Crystal record: Fe2RuGa3 (P4/mmm)

Fe2RuGa3 was modelled from Fe2IrAl3 (P4/mmm) by replacing Ir by Ru, then replacing Al by Ga.

How was it computed?
The DFT code relaxed the cell in PBEsol, with the DFT code's soft PAW datasets, plane waves to 420 eV, Gaussian smearing of 0.1 eV. A copy was also relaxed with the hybrid HSE06, the machine-learned potential SevenNet-l3i5 and r2SCAN.

Computing times, on virtual CPUs of a shared AMD EPYC server
Method | k-points | One run
PBEsol | 13×13×4 | 52 s on 1 CPU
r2SCAN | 13×13×4 | 48 s on 1 CPU
HSEsol | 11×11×3 | 40 s on 8 CPUs
HSE06 | 11×11×3 | 33 s on 8 CPUs
SevenNet-l3i5 | n/a | under 1 s on 1 CPU
PBEsol+DMFT (w2dynamics) | 16×16×6 | not given
One run is the wall time to compute the 6-atom cell from scratch, at fixed geometry with those k-points, plus any analysis of its bands, orbitals and charges, which differs between methods. DMFT's k-points and times are for primitive cells, which can have fewer atoms, and one run covers its bands and all the iterations of its loop.

HSE06 tends to make a metal's bands too wide and its moments too large, so a GGA is often nearer to measurement. The density of states is a broadened average over interpolated bands, and can be 20% or more from the value at the Fermi level itself. Bulk Fe2RuGa3 was computed with parallel spins. At its relaxed geometry under PBEsol, one antiparallel start ends within 15 meV per magnetic atom, so the true order is left open.

Where are the atoms?
The crystal is tetragonal (P4/mmm). Its primitive cell in extended XYZ format, in Å:
6
Lattice="2.9198 0 0 0 2.9198 0 0 0 8.6278" pbc="T T T"
Ga 1.46 1.46 4.314
Ga 1.46 1.46 1.527
Ga 1.46 1.46 7.101
Fe 0 0 2.953
Fe 0 0 5.675
Ru 0 0 0

What is known of its stability?
At 0 K, PBEsol finds no imaginary vibration at the zone centre, though SevenNet-l3i5 finds it unstable, with imaginary vibration in a supercell of 24 atoms (down to 56i cm⁻¹).

What does the calculation predict?
Formation energy (eV/atom): PBEsol gives −0.180, SevenNet-l3i5 gives −0.139
Spin moment per atom (μB): PBEsol gives 0.26, HSE06 gives 0.96, r2SCAN gives 0.73
Volume per atom (Å³): PBEsol gives 12.26, SevenNet-l3i5 gives 12.69
Bulk modulus (GPa): PBEsol gives 194, SevenNet-l3i5 gives 159
Density of states at E_F (states/eV per atom): PBEsol gives 0.99, HSE06 gives 0.32, r2SCAN gives 0.59
Shear modulus (GPa): PBEsol gives 89, SevenNet-l3i5 gives 44

It has no band gap in PBEsol, and the states at the Fermi level are mainly Fe d and Ru d. It has none in HSEsol or HSE06 either. Dynamical mean-field theory (PBEsol+DMFT in w2dynamics; U = 6.6 eV and J = 0.82 eV on Fe d; U = 4.7 eV and J = 0.62 eV on Ru d) describes the paramagnet at 600 K. Such results depend on U and J. The paramagnet is a Fermi liquid. It has a mass enhancement of 1.9 and unscreened d moments of up to 0.8 μB.